Relaxed structures: IrCo2NiAl4

One point defect at a time was put into IrCo2NiAl4: Al vacancy (next to 2 Co, 4 Ir and 2 Ni); Co-on-Ni antisite. The perfect cell has 32 atoms. Its lattice was held, and the atoms relaxed.

A neutral Al vacancy (next to 2 Co, 4 Ir and 2 Ni) in IrCo2NiAl4 (Pmm2), 32-atom cell, spin-polarized, relaxed in PBEsol (VASP):
{"group": "Fmm2", "cell": {"a": 8.17, "b": 11.57, "c": 16.278}, "sites": [["Al", "4a", 0, 0, 0.2525], ["Al", "4a", 0, 0, 0.4989], ["Al", "4a", 0, 0, 0.9973], ["Al", "8b", 0.25, 0.25, 0.1209], ["Al", "8b", 0.25, 0.25, 0.3789], ["Al", "8c", 0, 0.2471, 0.2523], ["Al", "8c", 0, 0.2497, 0.9982], ["Al", "8d", 0.2457, 0, 0.8783], ["Al", "8d", 0.2468, 0, 0.621], ["Co", "8c", 0, 0.1234, 0.3775], ["Co", "8c", 0, 0.1257, 0.876], ["Co", "16e", 0.2494, 0.125, 0.5005], ["Ir", "16e", 0.2454, 0.1234, 0.7491], ["Ni", "8c", 0, 0.1232, 0.1224], ["Ni", "8c", 0, 0.1248, 0.6246]]}

A neutral Co-on-Ni antisite in IrCo2NiAl4 (Pmm2), 32-atom cell, spin-polarized, relaxed in PBEsol (VASP):
{"group": "Fmm2", "cell": {"a": 8.17, "b": 11.57, "c": 16.278}, "sites": [["Al", "8c", 0, 0.1244, 0.3741], ["Al", "8c", 0, 0.1244, 0.6264], ["Al", "8c", 0, 0.1251, 0.1272], ["Al", "8c", 0, 0.1252, 0.8739], ["Al", "16e", 0.2482, 0.1243, 0.4943], ["Al", "16e", 0.25, 0.1251, 0.2552], ["Co", "4a", 0, 0, 0.251], ["Co", "4a", 0, 0, 0.4983], ["Co", "4a", 0, 0, 0.7523], ["Co", "8b", 0.25, 0.25, 0.3749], ["Co", "8c", 0, 0.2499, 0.7517], ["Co", "8d", 0.2495, 0, 0.3749], ["Ir", "8b", 0.25, 0.25, 0.1243], ["Ir", "8d", 0.25, 0, 0.6245], ["Ni", "4a", 0, 0, 0.9989], ["Ni", "8c", 0, 0.2495, 0.4989]]}
